Monoclinic Ca5S4Se from first principles

The starting structure is a calculated one from the Alexandria database (agm006090395).

Our DFT code relaxed the cell in r2SCAN, with our DFT code's soft PAW datasets, plane waves to 500 eV, Gaussian smearing of 0.02 eV. A copy was also relaxed with the hybrid HSE06 (our DFT code), PBEsol (our DFT code) and the machine-learned potential PET-OMat-S.

Computing times, on virtual CPUs of a shared AMD EPYC server
Method | k-points | One run
r2SCAN (our DFT code) | 6×6×6 | 1.8 min on 1 CPU
PBEsol (our DFT code) | 6×6×6 | 60 s on 1 CPU
r2SCAN+rVV10 (VASP) | 6×6×6 | not given
mTASK (VASP) | 6×6×6 | not given
B1WC (VASP) | 4×4×4 | not given
HSE06 (our DFT code) | 4×4×4 | 65 s on 2 CPUs
PET-OMat-S | n/a | under 1 s on 1 CPU
One run is the wall time to compute the 10-atom cell from scratch, at fixed geometry with those k-points, plus any analysis of its bands, orbitals and charges, which differs between methods. Semilocal runs correct the energies, forces and stresses of HSE06 (our DFT code) for a coarse k-mesh, and a single run's time leaves them out.

The formation energy's elemental references include the S8 molecule. The HSE06 k-mesh is coarse, which can put its gap about 0.1 eV off.

{"space_group": "C2/m (No. 12)", "abc_angstrom": [13.47, 4.061, 9.951], "angles": [90, 119.49, 90], "sites": [["S", "4i", 0.2004, 0, 0.298], ["S", "4i", 0.4005, 0, 0.0993], ["Ca", "2a", 0, 0, 0], ["Ca", "4i", 0.7978, 0, 0.1951], ["Ca", "4i", 0.6032, 0, 0.3962], ["Se", "2c", 0, 0, 0.5]]}

At 0 K, r2SCAN finds no imaginary vibration at the zone centre.

Property | r2SCAN | HSE06 | PBEsol | PET-OMat-S
Band gap (eV) | 2.66 | 3.23 | 2.02 | n/a
Formation energy (eV/atom) | −2.444 | −2.301 | −2.186 | −2.127
Volume per atom (Å³) | 23.69 | 23.73 | 22.91 | 24.00
Mean static permittivity | n/a | n/a | 11.8 | n/a
Bulk modulus (GPa) | n/a | n/a | 59 | 52
Harmonic-mean hole mass (m_e) | 0.56 | 0.53 | 0.49 | n/a
Long-wavelength refractive index | n/a | n/a | 2.31 | n/a
Shear modulus (GPa) | n/a | n/a | 40 | 37

In r2SCAN the gap is indirect; the valence edge is mainly S p and Se p; the conduction edge is mainly Ca d. mTASK in the program VASP disagrees on the band gap, giving 4.08 eV.